Relaxed structures: WSnS2Se2

In WSnS2Se2, every W atom was replaced by Nb or Mo. Each began in the structure of WSnS2Se2, and the atoms and the lattice relaxed within its symmetry.

WSnS2Se2 (P-6m2), relaxed in r2SCAN+D3(BJ) (our DFT code):
{"group": "P-6m2", "cell": {"a": 3.429, "c": 12.708}, "sites": [["S", "2g", 0, 0, 0.1166], ["Se", "2i", "2/3", "1/3", 0.3598], ["Sn", "1b", 0, 0, 0.5], ["W", "1e", "2/3", "1/3", 0]]}

WSnS2Se2 (P-6m2), relaxed in rVV10 (our DFT code):
{"group": "P-6m2", "cell": {"a": 3.381, "c": 13.476}, "sites": [["S", "2g", 0, 0, 0.1136], ["Se", "2i", "2/3", "1/3", 0.3472], ["Sn", "1b", 0, 0, 0.5], ["W", "1e", "2/3", "1/3", 0]]}

WSnS2Se2 (P-6m2), relaxed in BEEF-vdW (VASP) (doubtful: it relaxed to a cell whose proportions differ from the given one's by over 8%):
{"group": "P-6m2", "cell": {"a": 3.368, "c": 14.205}, "sites": [["S", "2g", 0, 0, 0.1069], ["Se", "2i", "2/3", "1/3", 0.3575], ["Sn", "1b", 0, 0, 0.5], ["W", "1e", "2/3", "1/3", 0]]}

WSnS2Se2 (P-6m2), relaxed in HSE06+D3(BJ) (our DFT code):
{"group": "P-6m2", "cell": {"a": 3.382, "c": 12.193}, "sites": [["S", "2g", 0, 0, 0.1213], ["Se", "2i", "2/3", "1/3", 0.3553], ["Sn", "1b", 0, 0, 0.5], ["W", "1e", "2/3", "1/3", 0]]}

WSnS2Se2 (P-6m2), relaxed in LDA (SIESTA):
{"group": "P-6m2", "cell": {"a": 3.276, "c": 13.064}, "sites": [["S", "2g", 0, 0, 0.1163], ["Se", "2i", "2/3", "1/3", 0.3411], ["Sn", "1b", 0, 0, 0.5], ["W", "1e", "2/3", "1/3", 0]]}

NbSnS2Se2 (P-6m2), relaxed in r2SCAN+D3(BJ) (our DFT code):
{"group": "P-6m2", "cell": {"a": 3.525, "c": 12.334}, "sites": [["Nb", "1e", "2/3", "1/3", 0], ["S", "2g", 0, 0, 0.121], ["Se", "2i", "2/3", "1/3", 0.3576], ["Sn", "1b", 0, 0, 0.5]]}

NbSnS2Se2 (P-6m2), relaxed in rVV10 (our DFT code):
{"group": "P-6m2", "cell": {"a": 3.584, "c": 12.282}, "sites": [["Nb", "1e", "2/3", "1/3", 0], ["S", "2g", 0, 0, 0.1225], ["Se", "2i", "2/3", "1/3", 0.3518], ["Sn", "1b", 0, 0, 0.5]]}

NbSnS2Se2 (P-6m2), relaxed in BEEF-vdW (VASP):
{"group": "P-6m2", "cell": {"a": 3.565, "c": 12.84}, "sites": [["Nb", "1e", "2/3", "1/3", 0], ["S", "2g", 0, 0, 0.1167], ["Se", "2i", "2/3", "1/3", 0.3601], ["Sn", "1b", 0, 0, 0.5]]}

NbSnS2Se2 (P-6m2), relaxed in HSE06+D3(BJ) (our DFT code):
{"group": "P-6m2", "cell": {"a": 3.468, "c": 11.887}, "sites": [["Nb", "1e", "2/3", "1/3", 0], ["S", "2g", 0, 0, 0.125], ["Se", "2i", "2/3", "1/3", 0.3528], ["Sn", "1b", 0, 0, 0.5]]}

NbSnS2Se2 (P-6m2), relaxed in LDA (SIESTA):
{"group": "P-6m2", "cell": {"a": 3.497, "c": 11.759}, "sites": [["Nb", "1e", "2/3", "1/3", 0], ["S", "2g", 0, 0, 0.1255], ["Se", "2i", "2/3", "1/3", 0.3459], ["Sn", "1b", 0, 0, 0.5]]}

MoSnS2Se2 (P-6m2), relaxed in r2SCAN+D3(BJ) (our DFT code):
{"group": "P-6m2", "cell": {"a": 3.448, "c": 12.544}, "sites": [["Mo", "1e", "2/3", "1/3", 0], ["S", "2g", 0, 0, 0.1174], ["Se", "2i", "2/3", "1/3", 0.3587], ["Sn", "1b", 0, 0, 0.5]]}

MoSnS2Se2 (P-6m2), relaxed in rVV10 (our DFT code) (doubtful: it relaxed to a cell whose proportions differ from the given one's by over 8%):
{"group": "P-6m2", "cell": {"a": 3.393, "c": 13.384}, "sites": [["Mo", "1e", "2/3", "1/3", 0], ["S", "2g", 0, 0, 0.1139], ["Se", "2i", "2/3", "1/3", 0.3468], ["Sn", "1b", 0, 0, 0.5]]}

MoSnS2Se2 (P-6m2), relaxed in BEEF-vdW (VASP) (doubtful: it relaxed to a cell whose proportions differ from the given one's by over 8%):
{"group": "P-6m2", "cell": {"a": 3.418, "c": 13.911}, "sites": [["Mo", "1e", "2/3", "1/3", 0], ["S", "2g", 0, 0, 0.1079], ["Se", "2i", "2/3", "1/3", 0.3612], ["Sn", "1b", 0, 0, 0.5]]}

MoSnS2Se2 (P-6m2), relaxed in HSE06+D3(BJ) (our DFT code):
{"group": "P-6m2", "cell": {"a": 3.403, "c": 11.985}, "sites": [["Mo", "1e", "2/3", "1/3", 0], ["S", "2g", 0, 0, 0.1219], ["Se", "2i", "2/3", "1/3", 0.3541], ["Sn", "1b", 0, 0, 0.5]]}

MoSnS2Se2 (P-6m2), relaxed in LDA (SIESTA) (doubtful: it relaxed to a cell whose proportions differ from the given one's by over 8%):
{"group": "P-6m2", "cell": {"a": 3.282, "c": 13.015}, "sites": [["Mo", "1e", "2/3", "1/3", 0], ["S", "2g", 0, 0, 0.1162], ["Se", "2i", "2/3", "1/3", 0.3409], ["Sn", "1b", 0, 0, 0.5]]}
